Relaxed structures: Xe

Hydrostatic pressure was applied to Xe. The atoms and the lattice relaxed at each pressure.

Xe (P63/mmc), relaxed in rVV10 (our DFT code):
{"group": "P6_3/mmc", "cell": {"a": 4.252, "c": 6.944}, "sites": [["Xe", "2c", "1/3", "2/3", 0.25]]}

Xe (P63/mmc), relaxed in PBEsol+D3 (GPAW):
{"group": "P6_3/mmc", "cell": {"a": 4.236, "c": 6.918}, "sites": [["Xe", "2c", "1/3", "2/3", 0.25]]}

Xe (P63/mmc), at 2 GPa, relaxed in rVV10 (our DFT code):
{"group": "P6_3/mmc", "cell": {"a": 4.0, "c": 6.533}, "sites": [["Xe", "2c", "1/3", "2/3", 0.25]]}

Xe (P63/mmc), at 2 GPa, relaxed in PBEsol+D3 (GPAW):
{"group": "P6_3/mmc", "cell": {"a": 3.967, "c": 6.482}, "sites": [["Xe", "2c", "1/3", "2/3", 0.25]]}

Xe (P63/mmc), at 4 GPa, relaxed in rVV10 (our DFT code):
{"group": "P6_3/mmc", "cell": {"a": 3.879, "c": 6.337}, "sites": [["Xe", "2c", "1/3", "2/3", 0.25]]}

Xe (P63/mmc), at 4 GPa, relaxed in PBEsol+D3 (GPAW):
{"group": "P6_3/mmc", "cell": {"a": 3.838, "c": 6.271}, "sites": [["Xe", "2c", "1/3", "2/3", 0.25]]}

Xe (P63/mmc), at 6 GPa, relaxed in rVV10 (our DFT code):
{"group": "P6_3/mmc", "cell": {"a": 3.796, "c": 6.202}, "sites": [["Xe", "2c", "1/3", "2/3", 0.25]]}

Xe (P63/mmc), at 6 GPa, relaxed in PBEsol+D3 (GPAW):
{"group": "P6_3/mmc", "cell": {"a": 3.748, "c": 6.126}, "sites": [["Xe", "2c", "1/3", "2/3", 0.25]]}

Xe (P63/mmc), at 8 GPa, relaxed in HSE06+D3 (VASP):
{"group": "P6_3/mmc", "cell": {"a": 3.744, "c": 6.117}, "sites": [["Xe", "2c", "1/3", "2/3", 0.25]]}

Xe (P63/mmc), at 8 GPa, relaxed in rVV10 (our DFT code):
{"group": "P6_3/mmc", "cell": {"a": 3.732, "c": 6.099}, "sites": [["Xe", "2c", "1/3", "2/3", 0.25]]}

Xe (P63/mmc), at 8 GPa, relaxed in r2SCAN+D3(BJ) (our DFT code):
{"group": "P6_3/mmc", "cell": {"a": 3.741, "c": 6.112}, "sites": [["Xe", "2c", "1/3", "2/3", 0.25]]}

Xe (P63/mmc), at 8 GPa, relaxed in PBEsol+D3 (GPAW):
{"group": "P6_3/mmc", "cell": {"a": 3.679, "c": 6.013}, "sites": [["Xe", "2c", "1/3", "2/3", 0.25]]}
